AgAlTe2 (P-3m1)

The starting structure is that of CrTe (P6_3/mmc), with Cr replaced by equal parts of Ag and Al in one ordered arrangement.

How was it computed?
Structure relaxed by PBE in the program VASP. Also run on that structure: rSCAN (GPAW). Relaxed separately: the machine-learned potential PET-OMat-S.

Computing times, on virtual CPUs of a shared server
Method | k-points | One run
PBE (VASP) | 10×10×5 | not given
rSCAN (GPAW) | 10×10×5 | 4.6 min on 2 CPUs
PET-OMat-S | n/a | under 1 s on 1 CPU
One run is the wall time to compute the 4-atom cell from scratch, at fixed geometry with those k-points, plus any analysis of its bands, orbitals and charges, which differs between methods.

The density of states is a broadened average over interpolated bands, and can be 20% or more from the value at the Fermi level itself. The Fermi velocity is from interpolated bands, which at times puts it 10 to 20% too low.

Where are the atoms?
The crystal is trigonal, P-3m1 (No. 164), with a = 4.070 Å, c = 7.079 Å. Its sites are Al 1a (0, 0, 0); Ag 1b (0, 0, 1/2); Te 2d (2/3, 1/3, 0.227).

What does the calculation predict?
Property | PBE | PET-OMat-S | rSCAN
Formation energy (eV/atom) | −0.188 | −0.200 | n/a
Volume per atom (Å³) | 25.39 | 25.45 | n/a
Bulk modulus (GPa) | 53 | 54 | n/a
Density of states at E_F (states/eV per atom) | 0.17 | n/a | 0.10
Shear modulus (GPa) | 11 | 7 | n/a
Debye temperature from elasticity (K) | 150 | 117 | n/a
Highest phonon at Γ (cm⁻¹) | 263 | 261 | n/a
Mean Fermi velocity (10⁵ m/s) | 4.9 | n/a | n/a

It has no band gap in PBE, and the states at the Fermi level are mainly Te p.

What has been measured?
A sample of this composition has been made, with a cell that fits I-42d (quoted by Yuan et al., 2023).

What is known of its stability?
At 0 K, PBE finds no imaginary vibration at the zone centre.